VSeClBr (Imm2)

VSeClBr was built from VSClBr (Imm2; itself made from VOCl2 by substitution) by replacing S by Se.

VASP relaxed the cell in PBE+D3(BJ), with PBE PAW potentials (Cl, V_sv, Se, Br), a 520 eV cutoff, Gaussian smearing of 0.1 eV.

Computing times, on virtual CPUs of a shared server
Method | k-points | One run
PBE+D3(BJ) (VASP) | 12×12×12 | 4.4 min on 8 CPUs
One run is the wall time to compute the 4-atom cell from scratch, at fixed geometry with those k-points, plus any analysis of its bands, orbitals and charges, which differs between methods.

A machine-learned potential finds that this structure, once disturbed, distorts and gains at least 107 meV per atom. The density of states is a broadened average over interpolated bands, and can be 20% or more from the value at the Fermi level itself. PBE+D3(BJ) often misses the gap of magnetic compounds like this one. The formation energy's elemental references include the Br2 molecule. The Fermi velocity is from interpolated bands, which at times puts it 10 to 20% too low. Bulk VSeClBr was computed with parallel spins. At its relaxed geometry under PBE+D3(BJ), one antiparallel start ends within 15 meV per magnetic atom, so the true order is left open.

Property | PBE+D3(BJ)
Formation energy (eV/atom) | −0.773
Spin moment per atom (μB) | 0.27
Volume per atom (Å³) | 23.34
Density of states at E_F (states/eV per atom) | 0.64
Mean Fermi velocity (10⁵ m/s) | 1.5

It has no band gap in PBE+D3(BJ), and the states at the Fermi level are mainly V d.

The crystal is orthorhombic (Imm2). Its primitive cell in JSON:
{"lattice_angstrom": [[-3.5191, 0.0, 0.0], [0.0, 4.7776, 0.0], [1.7595, -2.3888, -5.5541]], "species": ["Se", "Cl", "V", "Br"], "fractional": [[0.9945, 0.9945, 0.989], [0.3498, 0.3498, 0.6996], [0.9958, 0.4958, 0.9917], [0.6599, 0.6599, 0.3197]]}